Relaxed structures: AuInSSe

In AuInSSe, every In atom was replaced by Al, Sc or Ga. Each began in the structure of AuInSSe, and the atoms and the lattice relaxed within its symmetry.

AuScSSe (Pmm2), held on the lattice of AuInSSe, relaxed in PBE+D3(BJ) (VASP):
{"group": "Pmm2", "cell": {"a": 4.203, "b": 4.272, "c": 4.989}, "sites": [["Au", "1a", 0, 0, 0.9901], ["S", "1b", 0, 0.5, 0.719], ["Sc", "1d", 0.5, 0.5, 0.9894], ["Se", "1c", 0.5, 0, 0.3015]]}
